Relaxed structures from a DFT study of Pd on Si's site in SiC (F-43m)

They can include metastable forms and reference structures, such as a clean host or a free molecule. Learned potentials proposed many of the starting structures, and made any amorphous part.

A periodic cell (C36PdSi35, charge -2, atomic moments summing to 1.3 μB), relaxed in r2SCAN:
72
Lattice="0 -4.3567 8.7134 8.7134 0 4.3567 -4.3567 8.7134 0" pbc="T T T"
C -1.089 3.263 1.09
C 1.249 1.198 1.201
Si 2.2 0.007 2.178
Si 0.022 2.17 2.167
Si -2.179 4.356 2.173
Si 0 6.534 2.179
C 1.096 -1.09 3.262
C -1.084 1.093 3.257
C 3.295 1.089 3.294
C 1.1 3.285 3.274
C -1.091 5.442 3.265
C 3.257 5.465 3.272
C 1.074 7.618 3.269
Si 0.002 0.005 4.341
Si 4.368 0.002 4.37
Si -2.169 2.176 4.352
Si 2.188 2.185 4.353
Si 6.518 2.184 4.351
Si 0.006 4.35 4.351
Si 4.347 4.384 4.357
Si -2.184 6.532 4.356
Si 2.16 6.54 4.372
C 3.269 -1.094 5.447
C 1.099 1.086 5.438
C -1.067 3.263 5.417
C -3.266 5.44 5.446
C 1.067 5.425 5.444
C 5.45 5.452 5.449
C 5.436 1.097 5.46
C 3.266 3.28 5.451
C 3.112 7.517 5.562
Si -0.016 -2.19 6.541
Si 2.178 -0.007 6.536
Si 6.523 -0.003 6.537
Si -0.001 2.171 6.528
Si 4.353 2.184 6.537
Si -2.164 4.341 6.53
Si 2.17 4.36 6.539
Si 0.004 6.532 6.539
Si 4.339 6.543 6.53
C -3.11 3.152 7.509
C 1.103 -1.105 7.621
C 5.42 -1.082 7.643
C -1.058 1.056 7.625
C 3.26 1.093 7.625
C 1.083 3.259 7.624
C 5.444 3.268 7.628
C -1.084 5.442 7.611
C 3.263 5.429 7.644
Pd 0.004 -4.355 8.715
Si 2.199 -2.187 8.72
Si 6.524 -2.175 8.714
Si 0.014 -0.022 8.712
Si 4.357 0.007 8.72
Si -2.16 2.173 8.7
Si 2.177 2.178 8.721
Si -0.014 4.356 8.702
Si 4.352 4.351 8.728
C 5.415 -3.268 9.779
C 3.282 -1.06 9.806
C 7.626 -1.075 9.781
C 1.09 1.082 9.805
C 5.451 1.086 9.785
C -1.076 3.256 9.803
C 3.259 3.263 9.813
Si 4.356 -2.166 10.894
Si 2.19 0.009 10.898
Si 6.537 0.004 10.889
Si 4.375 2.186 10.9
Si 2.155 4.368 10.895
C 7.464 -3.153 11.871
C 5.424 -1.052 11.986

A periodic cell (C36PdSi35, atomic moments summing to 1.3 μB), relaxed in r2SCAN:
72
Lattice="0 -4.3567 8.7134 8.7134 0 4.3567 -4.3567 8.7134 0" pbc="T T T"
C -1.093 3.276 1.092
C 1.208 1.204 1.153
Si 2.201 -0.009 2.183
Si -0.005 2.198 2.18
Si -2.18 4.358 2.187
Si 0.002 6.531 2.182
C -1.089 1.091 3.249
C 1.089 -1.091 3.258
C 3.278 1.097 3.275
C 1.096 3.279 3.272
C -1.091 5.446 3.271
C 3.258 5.447 3.271
C 1.082 7.621 3.272
Si 0.002 0.008 4.341
Si 4.36 0.003 4.362
Si -2.175 2.177 4.352
Si 2.181 2.186 4.357
Si 6.505 2.214 4.368
Si -0.003 4.351 4.354
Si 4.347 4.37 4.36
Si -2.178 6.536 4.359
Si 2.148 6.508 4.354
C 3.269 -1.087 5.445
C 1.094 1.09 5.436
C 5.438 1.099 5.449
C -1.077 3.254 5.428
C 3.267 3.274 5.449
C 1.071 5.424 5.449
C -3.267 5.444 5.452
C 5.448 5.439 5.453
C 3.147 7.506 5.533
Si 0.008 -2.154 6.523
Si 2.182 0.007 6.53
Si 6.513 0.002 6.538
Si 0.004 2.17 6.532
Si 4.351 2.186 6.54
Si -2.158 4.354 6.524
Si 2.173 4.352 6.54
Si 0 6.532 6.531
Si 4.356 6.512 6.546
C 1.102 -1.086 7.618
C 5.426 -1.093 7.633
C -1.065 1.063 7.622
C 3.266 1.094 7.625
C -3.142 3.155 7.552
C 1.087 3.259 7.627
C 5.445 3.267 7.63
C -1.081 5.442 7.618
C 3.264 5.426 7.644
Pd 0.003 -4.351 8.713
Si 2.211 -2.155 8.692
Si 6.532 -2.177 8.71
Si 0.013 -0.01 8.714
Si 4.357 0.006 8.712
Si -2.149 2.144 8.725
Si 2.178 2.176 8.72
Si 4.357 4.348 8.729
Si -0.001 4.351 8.708
C 5.433 -3.263 9.794
C 3.282 -1.07 9.804
C 7.623 -1.075 9.779
C 1.09 1.085 9.807
C 5.452 1.088 9.792
C -1.082 3.257 9.802
C 3.266 3.263 9.82
Si 4.358 -2.167 10.892
Si 2.183 0.002 10.892
Si 6.539 0.003 10.887
Si 4.353 2.157 10.89
Si 2.159 4.355 10.892
C 7.512 -3.137 11.905
C 5.426 -1.06 11.98

A periodic cell (C36PdSi35, charge +2), relaxed in r2SCAN:
72
Lattice="0 -4.3567 8.7134 8.7134 0 4.3567 -4.3567 8.7134 0" pbc="T T T"
C -1.09 3.269 1.085
C 1.179 1.175 1.174
Si 2.214 -0.031 2.206
Si -0.028 2.206 2.205
Si -2.18 4.351 2.185
Si 0 6.52 2.17
C 1.092 -1.092 3.267
C -1.096 1.091 3.266
C 3.277 1.096 3.271
C 1.098 3.274 3.272
C -1.091 5.443 3.261
C 3.265 5.437 3.259
C 1.083 7.619 3.257
Si -0.005 4.359 4.347
Si 2.147 6.5 4.314
Si 0.005 0.006 4.351
Si 4.357 -0.006 4.357
Si 2.18 2.18 4.359
Si 6.501 2.209 4.384
Si 4.349 4.354 4.358
Si -2.168 6.535 4.351
C 3.269 -1.091 5.439
C 1.09 1.088 5.435
C 5.436 1.092 5.442
C -1.083 3.257 5.431
C 3.267 3.27 5.443
C -3.267 5.446 5.433
C 1.089 5.444 5.444
C 5.446 5.436 5.445
C 3.199 7.552 5.508
Si 0.03 -2.146 6.494
Si 2.184 0.007 6.522
Si 0.006 2.175 6.526
Si 4.346 2.184 6.535
Si -2.153 4.385 6.497
Si 2.177 4.351 6.528
Si 0.001 6.54 6.522
Si 6.503 0.031 6.556
Si 4.389 6.502 6.562
C -3.198 3.191 7.549
C 1.092 -1.087 7.613
C 5.435 -1.096 7.623
C -1.084 1.08 7.61
C 3.264 1.088 7.616
C 1.084 3.264 7.614
C 5.442 3.265 7.621
C -1.085 5.447 7.614
C 3.259 5.438 7.625
Pd 0.003 -4.342 8.708
Si 2.209 -2.15 8.678
Si 6.532 -2.179 8.706
Si 0.005 -0.003 8.71
Si 4.348 0.005 8.701
Si -2.149 2.142 8.742
Si 2.17 2.171 8.695
Si 6.527 2.184 8.709
Si -0.001 4.349 8.699
Si 4.358 4.349 8.708
C 5.434 -3.263 9.789
C 3.277 -1.081 9.804
C 7.613 -1.08 9.785
C 1.089 1.084 9.794
C 5.447 1.088 9.796
C -1.085 3.262 9.797
C 3.26 3.261 9.788
Si 4.357 -2.178 10.888
Si 2.172 -0.005 10.88
Si 6.532 0.001 10.887
Si 4.318 2.144 10.854
Si 2.145 4.322 10.852
C 7.539 -3.19 11.89
C 5.438 -1.081 11.97

A periodic cell (C36PdSi35, charge -4), relaxed in r2SCAN:
72
Lattice="0 -4.3567 8.7134 8.7134 0 4.3567 -4.3567 8.7134 0" pbc="T T T"
C -1.093 3.267 1.088
C 1.237 1.223 1.232
Si 2.164 0.008 2.16
Si 0.017 2.158 2.155
Si -2.183 4.35 2.164
Si 2.182 4.354 2.181
Si -0.008 6.534 2.174
C 1.092 -1.098 3.268
C -1.089 1.096 3.258
C 3.29 1.078 3.291
C 1.087 3.291 3.279
C -1.096 5.439 3.261
C 3.247 5.447 3.263
C 1.073 7.614 3.263
Si -0.006 0.005 4.329
Si 2.179 2.182 4.34
Si 6.548 2.163 4.333
Si 4.341 4.376 4.349
Si 4.37 -0.002 4.364
Si -0.004 4.35 4.356
Si -2.193 6.527 4.352
Si 2.183 6.548 4.374
C 3.265 -1.099 5.442
C 1.09 1.085 5.429
C -1.081 3.266 5.417
C 3.26 3.271 5.448
C -3.273 5.437 5.432
C 1.057 5.423 5.437
C 5.443 1.089 5.451
C 5.439 5.435 5.45
C 3.116 7.477 5.587
Si -0.027 -2.201 6.539
Si 2.168 -0.011 6.528
Si 6.55 -0.018 6.516
Si -0.017 2.167 6.521
Si 4.356 2.173 6.527
Si -2.207 4.333 6.546
Si 2.166 4.36 6.534
Si -0.003 6.522 6.537
Si 4.33 6.543 6.521
C -3.131 3.113 7.473
C 1.096 -1.099 7.609
C 5.415 -1.088 7.63
C -1.071 1.053 7.621
C 3.256 1.086 7.614
C 1.073 3.253 7.616
C 5.441 3.258 7.623
C -1.1 5.436 7.61
C 3.264 5.412 7.646
Pd 0.001 -4.348 8.713
Si 2.159 -2.207 8.722
Si 6.521 -2.182 8.706
Si 0.004 -0.023 8.702
Si 4.354 -0.006 8.709
Si -2.202 2.182 8.69
Si 2.17 2.171 8.71
Si 6.536 2.165 8.712
Si 4.345 4.34 8.726
Si -0.031 4.352 8.697
C 5.407 -3.282 9.77
C 3.272 -1.066 9.795
C 7.623 -1.073 9.764
C 1.083 1.076 9.799
C 5.432 1.068 9.769
C 3.25 3.246 9.798
C -1.09 3.251 9.797
Si 4.348 -2.176 10.885
Si 6.527 -0.004 10.878
Si 4.367 2.181 10.901
Si 2.177 4.369 10.9
C 7.464 -3.13 11.825
C 5.417 -1.062 11.98

A periodic cell (C36PdSi35, charge -3, atomic moments summing to 0.7 μB), relaxed in r2SCAN:
72
Lattice="0 -4.3567 8.7134 8.7134 0 4.3567 -4.3567 8.7134 0" pbc="T T T"
C -1.091 3.273 1.095
C 1.248 1.231 1.2
Si 2.179 0.012 2.16
Si 0.024 2.173 2.157
Si -2.181 4.352 2.178
Si 2.187 4.359 2.187
Si -0.002 6.537 2.186
C -1.083 1.094 3.247
C 1.093 -1.094 3.259
C 3.288 1.088 3.292
C 1.092 3.289 3.282
C -1.095 5.442 3.27
C 3.25 5.451 3.274
C 1.075 7.62 3.274
Si -0.001 0.005 4.331
Si 6.529 2.19 4.346
Si 4.367 0.003 4.369
Si -2.171 2.166 4.353
Si 2.181 2.184 4.351
Si -0.006 4.347 4.361
Si 4.342 4.38 4.359
Si -2.191 6.53 4.36
Si 2.164 6.532 4.375
C 3.266 -1.094 5.448
C 1.094 1.085 5.435
C -1.081 3.258 5.426
C 1.053 5.417 5.444
C 5.44 1.097 5.455
C 3.262 3.275 5.455
C -3.271 5.438 5.453
C 5.447 5.435 5.457
C 3.116 7.474 5.557
Si 2.173 -0.006 6.536
Si 6.541 -0.017 6.514
Si -0.007 2.166 6.531
Si 4.355 2.179 6.537
Si 2.166 4.36 6.541
Si -0.001 6.524 6.539
Si 4.333 6.535 6.522
Si -0.022 -2.186 6.552
Si -2.19 4.332 6.557
C -3.121 3.112 7.52
C 1.103 -1.094 7.619
C 5.422 -1.088 7.634
C -1.059 1.051 7.629
C 3.26 1.092 7.625
C 1.08 3.255 7.628
C 5.444 3.262 7.632
C -1.089 5.439 7.619
C 3.266 5.418 7.652
Pd 0.005 -4.35 8.716
Si 2.186 -2.185 8.72
Si 6.527 -2.179 8.712
Si 0.013 -0.02 8.713
Si 4.362 0.003 8.714
Si -2.175 2.164 8.706
Si 2.177 2.176 8.726
Si 4.35 4.345 8.737
Si -0.017 4.354 8.708
C 5.418 -3.273 9.782
C 3.283 -1.058 9.801
C 7.627 -1.072 9.772
C 1.088 1.081 9.81
C 5.446 1.078 9.777
C -1.081 3.251 9.804
C 3.259 3.255 9.821
Si 4.354 -2.166 10.892
Si 6.534 0 10.887
Si 4.373 2.174 10.913
Si 2.173 4.377 10.915
C 7.466 -3.118 11.871
C 5.415 -1.05 11.987

A periodic cell (C36PdSi35, charge -1, atomic moments summing to 1.9 μB), relaxed in r2SCAN:
72
Lattice="0 -4.3567 8.7134 8.7134 0 4.3567 -4.3567 8.7134 0" pbc="T T T"
C -1.087 3.268 1.092
C 1.215 1.209 1.21
Si 2.195 0.006 2.192
Si 0.012 2.191 2.187
Si -2.176 4.357 2.178
Si 2.184 4.363 2.185
Si 0.001 6.535 2.18
C 1.095 -1.091 3.267
C -1.086 1.095 3.257
C 3.291 1.093 3.29
C 1.097 3.289 3.284
C -1.089 5.446 3.268
C 3.261 5.454 3.271
C 1.087 7.622 3.269
Si 0.002 0.009 4.341
Si 4.37 0.003 4.367
Si -2.173 2.175 4.352
Si 2.186 2.186 4.358
Si 6.525 2.195 4.351
Si 0.001 4.356 4.358
Si 4.35 4.374 4.359
Si -2.179 6.535 4.358
Si 2.163 6.525 4.366
C 3.27 -1.09 5.445
C 1.095 1.088 5.438
C -1.074 3.259 5.425
C -3.266 5.443 5.444
C 5.45 1.095 5.452
C 3.269 3.276 5.452
C 1.069 5.431 5.453
C 5.448 5.446 5.452
C 3.151 7.507 5.564
Si -0.005 -2.167 6.519
Si 4.352 -2.182 6.539
Si 2.179 -0.001 6.532
Si 6.526 -0.004 6.545
Si 0.001 2.171 6.529
Si 4.359 2.182 6.536
Si -2.171 4.346 6.522
Si 2.173 4.356 6.542
Si 4.352 6.523 6.55
C -3.15 3.146 7.508
C 1.098 -1.095 7.618
C 5.423 -1.092 7.634
C -1.068 1.065 7.621
C 3.265 1.091 7.621
C 1.082 3.26 7.625
C 5.448 3.267 7.626
C -1.098 5.441 7.619
C 3.265 5.424 7.647
Pd 0.004 -4.352 8.715
Si 2.193 -2.169 8.718
Si 6.527 -2.178 8.711
Si 0.01 -0.013 8.712
Si 4.356 0.002 8.713
Si -2.165 2.163 8.71
Si 2.177 2.176 8.714
Si 4.356 4.347 8.726
Si -0.015 4.355 8.706
C 5.419 -3.268 9.784
C 3.28 -1.064 9.807
C 7.624 -1.071 9.774
C 1.089 1.085 9.804
C 5.448 1.079 9.781
C -1.089 3.262 9.804
C 3.262 3.258 9.807
Si 4.357 -2.168 10.893
Si 6.537 0.003 10.883
Si 4.361 2.165 10.882
Si 2.163 4.362 10.881
C 7.502 -3.148 11.859
C 5.429 -1.061 11.981

A periodic cell (C36PdSi35, charge +1, atomic moments summing to 0.6 μB), relaxed in r2SCAN:
72
Lattice="0 -4.3567 8.7134 8.7134 0 4.3567 -4.3567 8.7134 0" pbc="T T T"
Pd -4.349 8.708 0.002
C -1.088 3.269 1.09
C 1.202 1.172 1.163
Si 2.22 -0.02 2.201
Si -0.012 2.198 2.198
Si -2.177 4.36 2.186
Si 0.004 6.528 2.178
C 1.095 -1.085 3.266
C -1.091 1.092 3.266
C 3.283 1.099 3.279
C 1.106 3.278 3.272
C -1.088 5.448 3.267
C 3.269 5.457 3.271
C 1.079 7.622 3.269
Si 0.005 4.358 4.347
Si 2.147 6.518 4.341
Si 0.007 0.009 4.354
Si 4.358 0 4.367
Si -2.173 2.188 4.357
Si 2.185 2.185 4.363
Si 6.499 2.205 4.386
Si 4.352 4.37 4.364
Si -2.17 6.539 4.357
C 3.271 -1.089 5.448
C 1.098 1.088 5.442
C -1.066 3.264 5.426
C 3.269 3.279 5.45
C -3.26 5.447 5.444
C 1.086 5.441 5.448
C 5.451 5.454 5.448
C 5.43 1.099 5.456
C 3.145 7.566 5.535
Si 0.024 -2.162 6.518
Si 4.364 -2.172 6.535
Si 2.186 0.004 6.534
Si 0.011 2.177 6.529
Si 4.346 2.19 6.544
Si -2.135 4.373 6.503
Si 2.177 4.357 6.536
Si 6.495 0.025 6.565
Si 4.371 6.524 6.555
C -3.136 3.2 7.534
C 1.099 -1.094 7.625
C 5.428 -1.086 7.643
C -1.068 1.075 7.619
C 3.265 1.094 7.628
C 1.09 3.266 7.625
C 5.446 3.271 7.627
C -1.072 5.447 7.617
C 3.262 5.442 7.634
Si 2.219 -2.16 8.69
Si 6.532 -2.172 8.714
Si 0.013 -0.006 8.717
Si 4.35 0.009 8.717
Si -2.139 2.156 8.728
Si 2.176 2.177 8.712
Si 0.006 4.355 8.708
Si 4.363 4.355 8.719
C 5.438 -3.259 9.799
C 3.279 -1.074 9.812
C 7.623 -1.081 9.794
C 1.093 1.087 9.805
C 5.456 1.092 9.801
C -1.074 3.262 9.803
C 3.266 3.269 9.805
Si 4.36 -2.168 10.896
Si 2.184 0.007 10.891
Si 6.54 0.004 10.895
Si 4.348 2.166 10.875
Si 2.148 4.335 10.875
C 7.518 -3.187 11.916
C 5.437 -1.068 11.982

A periodic cell (C72PdSi71, atomic moments summing to 1.3 μB), relaxed in r2SCAN:
144
Lattice="-8.7134 -6.535 6.535 -8.7134 -6.535 -6.535 8.7134 -6.535 6.535" pbc="T T T"
Si -6.517 -6.545 -4.361
C -7.628 -7.625 -3.283
C -5.438 -5.442 -3.264
Si -4.362 -10.886 -2.177
Si -10.889 -8.715 -2.179
Si -6.54 -8.712 -2.184
Si -8.714 -6.536 -2.189
Si -4.356 -6.538 -2.177
C -14.146 -11.976 -1.09
C -11.975 -9.802 -1.09
C -7.625 -9.803 -1.091
C -3.294 -9.776 -1.09
C -9.796 -7.626 -1.094
C -5.459 -7.617 -1.093
C -3.272 -5.449 -1.089
Si -10.89 -10.892 0.002
Si -6.536 -10.891 -0.001
Si -2.213 -10.859 0.012
Si -8.713 -8.715 0
Si -4.372 -8.699 0
Si -6.547 -6.535 -0.001
Si -2.179 -6.535 -0.002
Si -4.374 -4.372 -0.002
Si -2.213 -2.214 -0.011
C -11.98 -11.982 1.089
C -7.623 -11.984 1.085
C -3.28 -11.977 1.088
C 1.202 -11.868 1.145
C -9.801 -9.804 1.091
C -5.449 -9.8 1.089
C -1.096 -9.788 1.087
C -7.629 -7.625 1.093
C -3.27 -7.62 1.085
C 1.088 -7.623 1.09
C -5.459 -5.454 1.09
C -1.089 -5.449 1.089
C -3.295 -3.297 1.089
C 1.094 -3.283 1.089
C -1.213 -1.214 1.165
Si -10.892 -13.072 2.176
Si -6.534 -13.07 2.176
Si -2.2 -13.071 2.177
Si -13.065 -10.887 2.174
Si -8.713 -10.899 2.174
Si -4.363 -10.891 2.178
Si -0.008 -10.872 2.174
Si -10.887 -8.713 2.182
Si -6.537 -8.714 2.179
Si -2.182 -8.706 2.179
Si 2.182 -8.709 2.174
Si -8.712 -6.536 2.188
Si -4.355 -6.534 2.173
Si 0 -6.535 2.18
Si -2.182 -4.363 2.176
Si 2.18 -4.365 2.18
Si 0 -2.202 2.176
C -9.803 -16.324 3.257
C -11.982 -14.159 3.266
C -7.623 -14.157 3.263
C -3.281 -14.166 3.277
C -9.803 -11.985 3.264
C -5.445 -11.984 3.267
C -1.088 -11.984 3.252
C -11.979 -9.803 3.269
C -7.62 -9.817 3.26
C -3.265 -9.805 3.263
C 1.091 -9.792 3.271
C -9.799 -7.623 3.282
C -5.434 -7.628 3.258
C -1.091 -7.622 3.269
C 3.268 -7.624 3.267
C -3.268 -5.449 3.267
C 1.089 -5.449 3.271
C -1.091 -3.285 3.277
C 3.265 -3.267 3.264
Si -8.71 -17.406 4.357
Si -10.894 -15.244 4.357
Si -6.532 -15.242 4.353
Si -8.713 -13.071 4.353
Si -4.359 -13.071 4.361
Si -10.894 -10.9 4.354
Si -6.53 -10.9 4.359
Si -2.176 -10.896 4.352
Si 2.174 -10.892 4.354
Si -8.716 -8.736 4.358
Si -4.353 -8.721 4.357
Si -0.001 -8.709 4.36
Si 4.35 -8.718 4.354
Si -6.515 -6.531 4.357
Si -2.179 -6.536 4.358
Si 2.179 -6.536 4.358
Si -4.35 -4.354 4.355
Si -0.001 -4.364 4.363
C -9.917 -18.394 5.379
C -7.619 -16.323 5.443
C -9.802 -14.157 5.444
C -5.444 -14.158 5.448
C -7.624 -11.986 5.445
C -3.255 -11.991 5.444
C 1.084 -11.981 5.44
C -9.807 -9.817 5.446
C -5.419 -9.832 5.446
C -1.089 -9.804 5.442
C 3.262 -9.806 5.443
C -7.498 -7.741 5.377
C -3.268 -7.627 5.445
C 1.089 -7.624 5.447
C 5.434 -7.631 5.445
C -1.09 -5.45 5.449
C 3.267 -5.445 5.445
Si -6.502 -17.392 6.516
Si -8.713 -15.242 6.533
Si -4.34 -15.236 6.533
Si -6.535 -13.073 6.535
Si -2.166 -13.072 6.534
Si -8.712 -10.9 6.534
Si -4.341 -10.909 6.536
Si -0.001 -10.892 6.533
Si -6.501 -8.75 6.547
Si -2.178 -8.716 6.533
Si 2.177 -8.715 6.535
Pd -8.714 -6.539 6.533
Si -4.352 -6.536 6.534
Si -0.001 -6.536 6.535
Si 4.352 -6.536 6.534
C -5.421 -16.313 7.623
C -3.255 -14.153 7.626
C -5.444 -11.986 7.623
C -1.083 -11.982 7.628
C -3.263 -9.807 7.623
C 1.088 -9.804 7.623
C -5.433 -7.632 7.623
C -1.09 -7.624 7.619
C 3.267 -7.626 7.622
Si -4.357 -13.073 8.71
Si -2.174 -10.892 8.713
Si 2.173 -10.894 8.717
Si -4.35 -8.719 8.713
Si 0 -8.708 8.707
Si 4.351 -8.719 8.711
C -3.277 -11.976 9.796
C 1.087 -11.982 9.815
C 3.265 -9.805 9.804
Si -2.198 -13.075 10.893

A periodic cell (C72PdSi71, charge +2), relaxed in r2SCAN:
144
Lattice="-8.7134 -6.535 6.535 -8.7134 -6.535 -6.535 8.7134 -6.535 6.535" pbc="T T T"
Si -8.684 -8.745 -4.324
Si -6.502 -6.567 -4.324
C -7.622 -7.626 -3.261
C -5.439 -5.44 -3.259
Si -10.89 -8.714 -2.173
Si -6.531 -8.721 -2.168
Si -8.715 -6.535 -2.171
Si -4.35 -6.542 -2.171
C -11.98 -9.802 -1.09
C -7.625 -9.805 -1.088
C -3.274 -9.795 -1.095
C -9.802 -7.625 -1.09
C -5.447 -7.624 -1.088
C -3.267 -5.446 -1.088
Si -10.891 -10.894 -0.002
Si -6.538 -10.893 0.001
Si -2.211 -10.86 0.033
Si -8.714 -8.717 0
Si -4.365 -8.707 0.007
Si 0 -8.706 0
Si -6.539 -6.536 0
Si -2.176 -6.536 0
Si -4.364 -4.364 -0.006
Si 0 -4.365 0
Si -2.211 -2.21 -0.032
Pd 0.002 0.001 0
C -11.983 -11.981 1.089
C -7.624 -11.983 1.087
C -3.277 -11.978 1.092
C -9.804 -9.805 1.087
C -5.448 -9.802 1.089
C -1.091 -9.796 1.092
C -7.627 -7.625 1.09
C -3.268 -7.625 1.088
C 1.088 -7.625 1.089
C -5.447 -5.448 1.089
C -1.088 -5.446 1.089
C -3.275 -3.276 1.095
C 1.09 -3.274 1.092
C 1.169 -11.904 1.167
C -1.168 -1.164 1.165
Si -10.891 -13.071 2.176
Si -6.537 -13.069 2.176
Si -2.212 -13.038 2.209
Si -13.066 -10.893 2.177
Si -8.719 -10.901 2.169
Si -4.369 -10.884 2.186
Si -0.031 -10.86 2.211
Si -10.898 -8.721 2.167
Si -6.539 -8.714 2.173
Si -2.184 -8.704 2.186
Si 2.175 -8.708 2.179
Si -8.714 -6.535 2.171
Si -4.35 -6.529 2.171
Si 0 -6.535 2.182
Si -2.176 -4.363 2.179
Si 2.183 -4.367 2.187
C -11.98 -14.16 3.268
C -7.624 -14.158 3.265
C -3.275 -14.165 3.275
C -9.804 -11.982 3.266
C -5.449 -11.981 3.269
C -1.094 -11.978 3.274
C -11.982 -9.803 3.267
C -7.622 -9.811 3.259
C -3.269 -9.802 3.268
C 1.093 -9.795 3.276
C -9.806 -7.627 3.26
C -5.44 -7.63 3.259
C -1.09 -7.623 3.269
C 3.266 -7.625 3.266
C -3.267 -5.446 3.266
C 1.089 -5.448 3.269
C -1.094 -3.276 3.276
C 3.268 -3.268 3.269
Si -6.53 -15.238 4.348
Si -10.897 -10.902 4.349
Si -8.745 -8.745 4.324
Si 4.345 -8.721 4.35
Si -6.503 -6.503 4.325
Si -4.346 -4.35 4.349
Si -10.89 -15.243 4.356
Si -8.714 -13.07 4.353
Si -4.364 -13.063 4.363
Si -6.539 -10.897 4.356
Si -2.185 -10.884 4.367
Si 2.175 -10.892 4.363
Si -4.353 -8.712 4.358
Si -0.006 -8.705 4.366
Si -2.178 -6.534 4.358
Si 2.176 -6.537 4.358
Si 0.004 -4.367 4.366
Si 4.351 -4.358 4.358
C -7.622 -16.331 5.443
C -9.802 -14.16 5.446
C -5.447 -14.159 5.446
C -7.626 -11.981 5.446
C -3.268 -11.982 5.446
C 1.087 -11.981 5.445
C -9.805 -9.809 5.444
C -5.439 -9.812 5.439
C -1.091 -9.801 5.448
C 3.266 -9.804 5.446
C -7.545 -7.701 5.369
C -3.27 -7.624 5.446
C 1.09 -7.623 5.447
C 5.438 -7.627 5.443
C -5.439 -5.443 5.442
C -1.091 -5.448 5.447
C 3.268 -5.446 5.446
Si -6.504 -17.395 6.503
Si -4.351 -15.242 6.528
Si -6.538 -13.07 6.535
Si -2.176 -13.07 6.535
Si -4.351 -10.899 6.542
Si -0.001 -10.889 6.535
Si -2.178 -8.712 6.536
Si 2.176 -8.713 6.534
Si -4.349 -6.535 6.535
Si -0.001 -6.536 6.535
Si 4.347 -6.535 6.535
Si -6.503 -8.746 6.567
C -5.44 -16.33 7.63
C -3.268 -14.158 7.623
C -5.447 -11.981 7.624
C -1.089 -11.981 7.625
C -3.267 -9.804 7.624
C 1.089 -9.801 7.623
C -5.439 -7.627 7.626
C -1.091 -7.623 7.623
C 3.268 -7.624 7.624
Si -4.364 -13.077 8.707
Si -2.177 -10.892 8.708
Si 2.183 -10.885 8.703
Si -4.347 -8.72 8.72
Si 0.004 -8.705 8.704
Si 4.352 -8.712 8.712
C -3.275 -11.976 9.795
C 1.091 -11.979 9.796
C -1.094 -9.795 9.795
C 3.268 -9.802 9.801
Si -2.211 -13.102 10.86
Si 0.03 -10.859 10.86
C -1.168 -11.905 11.905
